Crystal record: Sc2MnCuGe4 (Amm2)

This crystal was built from Sc2MnCuGa4 (Amm2) by replacing Ga by Ge.

How was it computed?
Structure relaxed by PBEsol in the program VASP. Also run on that structure: r2SCAN (GPAW) and v2-sregTM (VASP). Relaxed separately: the machine-learned potential SevenNet-l3i5.

Computing times, on virtual CPUs of a shared Intel Xeon server
Method | k-points | One run
PBEsol (VASP) | 6×10×10 | not given
r2SCAN (GPAW) | 6×10×10 | 11 min on 8 CPUs
v2-sregTM (VASP) | 6×10×10 | not given
SevenNet-l3i5 | n/a | under 1 s on 1 CPU
PBEsol+DMFT (w2dynamics) | 10×10×6 | not given
One run is the wall time to compute the 8-atom cell from scratch, at fixed geometry with those k-points, plus any analysis of its bands, orbitals and charges, which differs between methods. DMFT's k-points and times are for primitive cells, which can have fewer atoms, and one run covers its bands and all the iterations of its loop.

The formation energy's elemental references include antiferromagnetic fcc Mn. v2-sregTM is a simplified and regularised form of Tao and Mo's meta-GGA. The density of states is a broadened average over interpolated bands, and can be 20% or more from the value at the Fermi level itself. The spins were started parallel, and another order may lie lower.

Where are the atoms?
data_Sc2MnCuGe4
_symmetry_space_group_name_H-M 'Amm2'
_symmetry_Int_Tables_number 38
_cell_length_a 6.388
_cell_length_b 3.935
_cell_length_c 9.982
_cell_angle_alpha 90
_cell_angle_beta 90
_cell_angle_gamma 90
loop_
_atom_site_label
_atom_site_fract_x
_atom_site_fract_y
_atom_site_fract_z
Sc1 0 0 0.0023
Sc2 0.5 0 0.1531
Mn1 0 0 0.2744
Cu1 0.5 0 0.8763
Ge1 0.2018 0 0.7046
Ge2 0.2898 0 0.4399

What is known of its stability?
At 0 K, SevenNet-l3i5 finds it unstable, with imaginary vibration in a supercell of 64 atoms (down to 36i cm⁻¹).

What does the calculation predict?
Property | Method and value
Formation energy (eV/atom) | PBEsol gives −0.463, SevenNet-l3i5 gives −0.440
Spin moment per atom (μB) | PBEsol gives 0.14, r2SCAN gives 0.28, v2-sregTM gives 0.19
Volume per atom (Å³) | PBEsol gives 15.68, SevenNet-l3i5 gives 16.28
Bulk modulus (GPa) | SevenNet-l3i5 gives 89
Density of states at E_F (states/eV per atom) | PBEsol gives 0.54, r2SCAN gives 0.38, v2-sregTM gives 0.44

It has no band gap in PBEsol, and the states at the Fermi level are mainly Mn d and Sc d. Dynamical mean-field theory (PBEsol+DMFT in w2dynamics; U = 6 eV and J = 0.76 eV on Mn d) describes the paramagnet at 600 K. Such results depend on U and J. The paramagnet is a metal whose quasiparticles are damped, so its mass enhancement is rough. It has a mass enhancement of 1.7 and unscreened d moments of up to 1.1 μB.